Relaxed structures: Pb5SSe2Te2

Films of Pb5SSe2Te2 with (010) faces were cut to different thicknesses. Each has the bulk's composition, and bare surfaces. Indices refer to the conventional cell of the ordered crystal (Cm). On the hexagonal axes of the simpler crystal in which S and Se aren't told apart, (010) is of the type {11-20}. The in-plane lattice was held at the bulk's, and all atoms relaxed.

The (010) surface of Pb5SSe2Te2 (R3m), 4.4 Å film, relaxed in PBEsol:
20
Lattice="18.0356 -0.0041 0 -1.0688 7.5167 0 0 0 15.1903" pbc="T T F"
Te 1.635 1.456 6.382
Te 12.103 3.072 6.424
Pb 6.962 2.168 6.579
Pb 9.902 5.456 6.648
Pb 14.343 0.742 6.734
Pb 17.453 3.795 6.746
Se 15.359 6.026 6.67
Pb 2.78 6.615 6.728
Se 4.896 4.428 6.752
S 8.953 0.044 7.013
S 8.419 3.803 8.178
Pb 17.988 0.037 8.445
Se 5.43 0.67 8.438
Pb 10.437 1.698 8.542
Se 15.893 2.268 8.52
Pb 3.315 2.856 8.463
Pb 13.808 4.5 8.456
Pb 6.427 5.926 8.611
Te 1.101 5.214 8.808
Te 11.569 6.83 8.767

The (010) surface of Pb5SSe2Te2 (R3m), 6.6 Å film, relaxed in PBEsol:
30
Lattice="18.0356 -0.0041 0 -1.0688 7.5167 0 0 0 17.3806" pbc="T T F"
Te 1.506 1.605 6.414
Te 11.99 3.141 6.379
Pb 14.568 0.616 6.612
Pb -0.495 3.631 6.623
Se 4.757 4.622 6.639
Pb 3.033 6.63 6.578
Pb 7.128 2.062 6.687
Pb 9.915 5.067 6.667
Se 15.23 6.118 6.66
S 8.834 0.195 6.762
Pb 17.97 0.033 8.69
Se 5.371 0.769 8.69
Pb 10.445 1.541 8.69
Se 15.862 2.311 8.69
Pb 3.282 3.008 8.69
S 8.376 3.715 8.69
Pb 13.745 4.507 8.69
Te 1.099 5.35 8.69
Pb 6.454 5.997 8.69
Te 11.553 6.814 8.69
S 8.834 0.195 10.619
Pb 7.128 2.062 10.694
Se 4.757 4.622 10.741
Pb 9.915 5.067 10.714
Se 15.23 6.118 10.721
Pb 14.568 0.616 10.769
Pb -0.495 3.631 10.758
Pb 3.033 6.63 10.802
Te 1.506 1.605 10.967
Te 11.99 3.141 11.001

The (010) surface of Pb5SSe2Te2 (R3m), 8.8 Å film, relaxed in PBEsol:
40
Lattice="18.0356 -0.0041 0 -1.0688 7.5167 0 0 0 19.5708" pbc="T T F"
Te 1.64 1.488 6.287
Te 12.079 3.013 6.334
Se 15.358 6.012 6.486
Pb 14.425 0.787 6.644
Se 4.953 4.514 6.589
Pb 2.854 6.704 6.633
Pb 6.986 2.225 6.721
Pb 17.385 3.745 6.675
Pb 9.783 5.322 6.653
S 7.854 7.51 6.796
Pb 17.973 0.01 8.353
Pb 3.331 2.961 8.362
Pb 13.815 4.497 8.362
Se 5.379 0.697 8.547
Pb 10.429 1.571 8.454
S 8.433 3.777 8.459
Se 15.897 2.256 8.605
Te 1.104 5.249 8.641
Pb 6.42 5.982 8.558
Te 11.604 6.802 8.596
Te 1.638 1.491 10.93
Pb 6.955 2.224 11.013
Te 12.138 3.043 10.975
Se 4.845 4.455 11.024
Se 15.363 6.015 10.966
S 8.967 0.019 11.112
Pb 9.895 5.329 11.117
Pb 14.349 0.738 11.209
Pb 17.439 3.769 11.218
Pb 2.796 6.719 11.209
S 8.388 3.751 12.775
Pb 10.318 1.564 12.918
Pb 3.389 2.946 12.938
Pb 13.89 4.546 12.926
Pb 6.452 5.983 12.85
Pb 16.85 7.503 12.896
Se 5.488 0.755 12.982
Se 15.893 2.254 13.085
Te 11.545 6.772 13.237
Te 1.105 5.246 13.284
